Relaxed structures: Ca6PAsCl6

In Ca6PAsCl6, every As atom was replaced by Sb or Bi. Each began in the structure of Ca6PAsCl6, and the atoms and the lattice relaxed within its symmetry.

Ca6PAsCl6 (P4/mmm), relaxed in PBEsol (CP2K):
{"group": "P4/mmm", "cell": {"a": 5.682, "c": 11.361}, "sites": [["As", "1a", 0, 0, 0], ["Ca", "2e", 0, 0.5, 0.5], ["Ca", "2f", 0, 0.5, 0], ["Ca", "2g", 0, 0, 0.2536], ["Cl", "1c", 0.5, 0.5, 0], ["Cl", "1d", 0.5, 0.5, 0.5], ["Cl", "4i", 0, 0.5, 0.2511], ["P", "1b", 0, 0, 0.5]]}

Ca6PSbCl6 (P4/mmm), relaxed in PBEsol (CP2K):
{"group": "P4/mmm", "cell": {"a": 5.794, "c": 11.547}, "sites": [["Ca", "2e", 0, 0.5, 0.5], ["Ca", "2f", 0, 0.5, 0], ["Ca", "2g", 0, 0, 0.2621], ["Cl", "1c", 0.5, 0.5, 0], ["Cl", "1d", 0.5, 0.5, 0.5], ["Cl", "4i", 0, 0.5, 0.2547], ["P", "1b", 0, 0, 0.5], ["Sb", "1a", 0, 0, 0]]}

Ca6PBiCl6 (P4/mmm), relaxed in PBEsol (CP2K):
{"group": "P4/mmm", "cell": {"a": 5.835, "c": 11.61}, "sites": [["Bi", "1a", 0, 0, 0], ["Ca", "2e", 0, 0.5, 0.5], ["Ca", "2f", 0, 0.5, 0], ["Ca", "2g", 0, 0, 0.2645], ["Cl", "1c", 0.5, 0.5, 0], ["Cl", "1d", 0.5, 0.5, 0.5], ["Cl", "4i", 0, 0.5, 0.256], ["P", "1b", 0, 0, 0.5]]}

Ca6PSbCl6 (P4/mmm), held on the lattice of Ca6PAsCl6, relaxed in PBE (VASP):
{"group": "P4/mmm", "cell": {"a": 5.748, "c": 11.494}, "sites": [["Ca", "2e", 0, 0.5, 0.5], ["Ca", "2f", 0, 0.5, 0], ["Ca", "2g", 0, 0, 0.2615], ["Cl", "1c", 0.5, 0.5, 0], ["Cl", "1d", 0.5, 0.5, 0.5], ["Cl", "4i", 0, 0.5, 0.2542], ["P", "1b", 0, 0, 0.5], ["Sb", "1a", 0, 0, 0]]}

Ca6PSbCl6 (P4/mmm), held on the lattice of Ca6PAsCl6, relaxed in PBEsol (CP2K):
{"group": "P4/mmm", "cell": {"a": 5.682, "c": 11.362}, "sites": [["Ca", "2e", 0, 0.5, 0.5], ["Ca", "2f", 0, 0.5, 0], ["Ca", "2g", 0, 0, 0.2614], ["Cl", "1c", 0.5, 0.5, 0], ["Cl", "1d", 0.5, 0.5, 0.5], ["Cl", "4i", 0, 0.5, 0.2537], ["P", "1b", 0, 0, 0.5], ["Sb", "1a", 0, 0, 0]]}
